Crystal record: Au2CdSiSeS2Te (Cm)

This crystal was modelled from Ag2CdSiS3Te (Cm) by replacing Ag by Au, then replacing 33.3% of the S by Se in an ordered pattern.

The geometry is from HSE06 (our DFT code, 420 eV cutoff) under symmetry constraints. Values from r2SCAN (our DFT code) follow a separate relaxation.

Computing times, on virtual CPUs of a shared AMD EPYC server
Method | k-points | One run
HSE06 (our DFT code) | 3×3×3 | 1.7 min on 1 CPU
r2SCAN (our DFT code) | 5×5×5 | 2.3 min on 1 CPU
TPSS (VASP) | 5×5×5 | not given
v2-sregTM (VASP) | 5×5×5 | not given
CAM-B3LYP (our DFT code) | 3×3×3 | 2.2 min on 1 CPU
One run is the wall time to compute the 8-atom cell from scratch, at fixed geometry with those k-points, plus any analysis of its bands, orbitals and charges, which differs between methods. Semilocal runs correct the energies, forces and stresses of HSE06 (our DFT code) and CAM-B3LYP (our DFT code) for a coarse k-mesh, and a single run's time leaves them out.

Spin-orbit coupling is left out of the properties listed below, though the crystal holds Te. The formation energy's elemental references include the S8 molecule. The HSE06 k-mesh is coarse, which can put its gap about 0.05 eV off.

The crystal is monoclinic (Cm). Its primitive cell in POSCAR format:
Au2CdSiSeS2Te
1.0
4.3915 -4.0455 -0.0829
4.3915 4.0455 -0.0829
-4.4158 0 5.822
Si Se S Au Cd Te
1 1 2 2 1 1
Direct
0.0459 0.0459 0.5227
0.1721 0.1721 0.3255
0.3277 0.8955 0.7316
0.8955 0.3277 0.7316
0.7298 0.1368 0.0221
0.1368 0.7298 0.0221
0.6256 0.6256 0.5713
0.6807 0.6807 0.2363

Band gap (eV): HSE06 gives 0.97, r2SCAN gives 0.42
Formation energy (eV/atom): HSE06 gives −0.303, r2SCAN gives −0.305
Volume per atom (Å³): HSE06 gives 25.49, r2SCAN gives 24.89
Harmonic-mean electron mass (m_e): r2SCAN gives 0.461

In HSE06 the gap is indirect. CAM-B3LYP typically makes a semiconductor's gap 2.5 eV too wide. The hybrid CAM-B3LYP in our DFT code disagrees on the band gap, giving 3.14 eV. Local-orbital LDA in the program SIESTA disagrees on the band gap, giving 0.07 eV. The machine-learned potential SevenNet-0 has no result, as it relaxes the crystal to another structure.

At 0 K, HSE06 finds no imaginary vibration at the zone centre, though the hybrid CAM-B3LYP in our DFT code finds it unstable, with imaginary vibration at the zone centre (down to 41i cm⁻¹). Its HSE06 energy of mixing from Au2CdSiS3Te and Au2CdSiSe3Te in the Cm structure is +5 meV/atom.